Computed properties of SnPb5C4Ge2 (P3m1)

SnPb5C4Ge2 was modelled from SnSi5C4Ge2 (P3m1; itself made from SiC by substitution) by replacing Si by Pb.

The geometry is from PBEsol (GPAW, 550 eV cutoff) under symmetry constraints. Values from the machine-learned potential PET-MAD-S 1.6 and optB86b-vdW (VASP) follow a separate relaxation.

Computing times, on virtual CPUs of a shared server
Method | k-points | One run
PBEsol (GPAW) | 9×9×2 | 2.3 min on 8 CPUs
optB86b-vdW (VASP) | 9×9×2 | not given
PET-MAD-S 1.6 | n/a | under 1 s on 1 CPU
One run is the wall time to compute the 12-atom cell from scratch, at fixed geometry with those k-points, plus any analysis of its bands, orbitals and charges, which differs between methods.

A machine-learned potential finds that this structure, once disturbed, distorts and gains at least 79 meV per atom. The density of states is a broadened average over interpolated bands, and can be 20% or more from the value at the Fermi level itself. The formation energy's elemental references include diamond-cubic C.

The crystal is trigonal (P3m1). Its primitive cell in fractional coordinates:
a, b, c = 3.643, 3.643, 22.14 Å; α, β, γ = 90°, 90°, 120°
C 0.3333 0.6667 0.8308
C 0.3333 0.6667 0.4232
C 0.6667 0.3333 0.6907
C 0 0 0.5621
Pb 0.6667 0.3333 0.7943
Pb 0 0 0.3855
Pb 0.6667 0.3333 0.1605
Pb 0.3333 0.6667 0.5254
Pb 0.3333 0.6667 0.9337
Ge 0 0 0.2592
Ge 0.6667 0.3333 0.0212
Sn 0 0 0.6597

Property | Method and value
Formation energy (eV/atom) | PBEsol gives 1.018, PET-MAD-S 1.6 gives 1.036, optB86b-vdW gives 1.025
Volume per atom (Å³) | PBEsol gives 21.20, PET-MAD-S 1.6 gives 22.19, optB86b-vdW gives 22.25
Density of states within 0.4 eV of E_F (states/eV per atom) | PBEsol gives 0.24, optB86b-vdW gives 0.28

It has no band gap in PBEsol.

At 0 K, PET-MAD-S 1.6 finds it unstable against strain. In PBEsol it is unstable against its elements.